Computed properties of Sr2HfSbO6 (P21/c)

This crystal was modelled from Sr2HfBiO6 (P21/c) by replacing Bi by Sb.

r2SCAN: meta-GGA DFT (VASP), gave the structure
PBEsol: plane-wave DFT (VASP), relaxed for itself
MACE-MPA-0: machine-learned potential, relaxed for itself

Computing times, on virtual CPUs of a shared Intel Xeon server
Method | k-points | One run
r2SCAN (VASP) | 6×5×4 | 2.9 min on 12 CPUs
PBEsol (VASP) | 6×5×4 | 2.4 min on 8 CPUs
SCAN (VASP) | 6×5×4 | 5.7 min on 8 CPUs
MS1 (VASP) | 6×5×4 | 4.2 min on 8 CPUs
MACE-MPA-0 | n/a | under 1 s on 1 CPU
One run is the wall time to compute the 20-atom cell from scratch, at fixed geometry with those k-points, plus any analysis of its bands, orbitals and charges, which differs between methods.

A machine-learned potential finds that this structure, once disturbed, distorts and gains at least 35 meV per atom. Optical values are for the mean permittivity over polarisations, from direct transitions, broadened by 0.1 eV or more, and lack excitons, local fields and phonons. They have a k-mesh of their own (8×8×6), which can leave them a few per cent off. Free electrons have Gaussian fillings of 0.2 eV here, and an assumed damping of 0.1 eV. In tests on transparent crystals, the index at 589 nm was typically 11% too high in PBEsol and 6% too high in r2SCAN. In tests on known metals, the reflectance of orange or red light was typically 5 points off, but up to 30 in coloured ones such as copper and gold. In tests on known crystals, the index and extinction at 193 nm were typically 0.1 off, and at times 0.6.

data_Sr2HfSbO6
_symmetry_space_group_name_H-M 'P21/c'
_symmetry_Int_Tables_number 14
_cell_length_a 5.798
_cell_length_b 5.84
_cell_length_c 10.05
_cell_angle_alpha 90
_cell_angle_beta 125.2
_cell_angle_gamma 90
loop_
_atom_site_label
_atom_site_fract_x
_atom_site_fract_y
_atom_site_fract_z
O1 0.1794 0.9813 0.2536
O2 0.2558 0.2893 0.0386
O3 0.3299 0.783 0.0395
Sr1 0.7433 0.0321 0.2501
Hf1 0.5 0 0.5
Sb1 0 0 0

Formation energy (eV/atom): r2SCAN gives −2.925, PBEsol gives −2.767, MACE-MPA-0 gives −2.831
Volume per atom (Å³): r2SCAN gives 13.90, PBEsol gives 13.79, MACE-MPA-0 gives 14.23
Reflectance at 589 nm (%): r2SCAN gives 9.0, PBEsol gives 12.5
Refractive index at 589 nm: r2SCAN gives 1.86, PBEsol gives 2.09
Extinction coefficient at 193 nm: r2SCAN gives 0.57, PBEsol gives 1.27

It has no band gap in r2SCAN, and the states at the Fermi level are mainly O p and Sb s. The hybrid HSE06 in the program VASP has no result, as it failed a test of convergence.

At 0 K, MACE-MPA-0 finds it unstable, with imaginary vibration at the zone centre (down to 55i cm⁻¹).